Relaxed structures: InGa3Se2S2

In InGa3Se2S2, one S atom in 8 (next to 3 Ga) was replaced by P, As or Te. All runs used one cell of 32 atoms, in which the atoms and the lattice relaxed.

InGa3Se2S2 (P3m1), relaxed in PBE+D3(BJ) (VASP):
{"group": "P3m1", "cell": {"a": 3.748, "c": 15.975}, "sites": [["Ga", "1a", 0, 0, 0.1675], ["Ga", "1a", 0, 0, 0.3207], ["Ga", "1c", "2/3", "1/3", 0.67], ["In", "1c", "2/3", "1/3", 0.834], ["S", "1a", 0, 0, 0.9129], ["S", "1c", "2/3", "1/3", 0.1044], ["Se", "1a", 0, 0, 0.5952], ["Se", "1c", "2/3", "1/3", 0.3953]]}

P substituting for S (next to 3 Ga) in InGa3Se2S2 (P3m1), 1 in 8, spin-polarized, relaxed in PBE+D3(BJ) (VASP):
{"group": "P3m1", "cell": {"a": 7.536, "c": 15.695}, "sites": [["Ga", "1a", 0, 0, 0.3308], ["Ga", "1c", "2/3", "1/3", 0.6777], ["Ga", "1c", "2/3", "1/3", 0.8337], ["Ga", "3d", 0.0003, 0.5002, 0.3306], ["Ga", "3d", 0.1606, 0.3212, 0.8371], ["Ga", "3d", 0.1666, 0.3331, 0.68], ["In", "1a", 0, 0, 0.1639], ["In", "3d", 0.0004, 0.5002, 0.1634], ["P", "1a", 0, 0, 0.9038], ["S", "1c", "2/3", "1/3", 0.0845], ["S", "3d", 0.0011, 0.5005, 0.8935], ["S", "3d", 0.1663, 0.3325, 0.0843], ["Se", "1a", 0, 0, 0.6039], ["Se", "1c", "2/3", "1/3", 0.4057], ["Se", "3d", 0.001, 0.5005, 0.6038], ["Se", "3d", 0.1667, 0.3335, 0.406]]}

As substituting for S (next to 3 Ga) in InGa3Se2S2 (P3m1), 1 in 8, spin-polarized, relaxed in PBE+D3(BJ) (VASP):
{"group": "P3m1", "cell": {"a": 7.558, "c": 15.736}, "sites": [["As", "1a", 0, 0, 0.9098], ["Ga", "1a", 0, 0, 0.3317], ["Ga", "1c", "2/3", "1/3", 0.6767], ["Ga", "1c", "2/3", "1/3", 0.8324], ["Ga", "3d", 0.0002, 0.5001, 0.331], ["Ga", "3d", 0.1627, 0.3254, 0.8356], ["Ga", "3d", 0.1668, 0.3335, 0.6789], ["In", "1a", 0, 0, 0.1654], ["In", "3d", 0.5, 0, 0.1641], ["S", "1c", "2/3", "1/3", 0.0854], ["S", "3d", 0.0012, 0.5006, 0.8919], ["S", "3d", 0.1661, 0.3323, 0.0859], ["Se", "1a", 0, 0, 0.6037], ["Se", "1c", "2/3", "1/3", 0.4056], ["Se", "3d", 0.0007, 0.5004, 0.6031], ["Se", "3d", 0.1669, 0.3338, 0.406]]}

Te substituting for S (next to 3 Ga) in InGa3Se2S2 (P3m1), 1 in 8, relaxed in PBE+D3(BJ) (VASP):
{"group": "P3m1", "cell": {"a": 7.555, "c": 16.166}, "sites": [["Ga", "1a", 0, 0, 0.3323], ["Ga", "1c", "2/3", "1/3", 0.6754], ["Ga", "1c", "2/3", "1/3", 0.8272], ["Ga", "3d", 0.1683, 0.3366, 0.6756], ["Ga", "3d", 0.1724, 0.3448, 0.8267], ["Ga", "3d", 0.5003, 0.0007, 0.3321], ["In", "1a", 0, 0, 0.1702], ["In", "3d", 0.5008, 0.0016, 0.1699], ["S", "1c", "2/3", "1/3", 0.0914], ["S", "3d", 0.0006, 0.5003, 0.8894], ["S", "3d", 0.1671, 0.3342, 0.0933], ["Se", "1a", 0, 0, 0.6049], ["Se", "1c", "2/3", "1/3", 0.4054], ["Se", "3d", 0.1668, 0.3335, 0.4051], ["Se", "3d", 0.5004, 0.0009, 0.6018], ["Te", "1a", 0, 0, 0.9115]]}
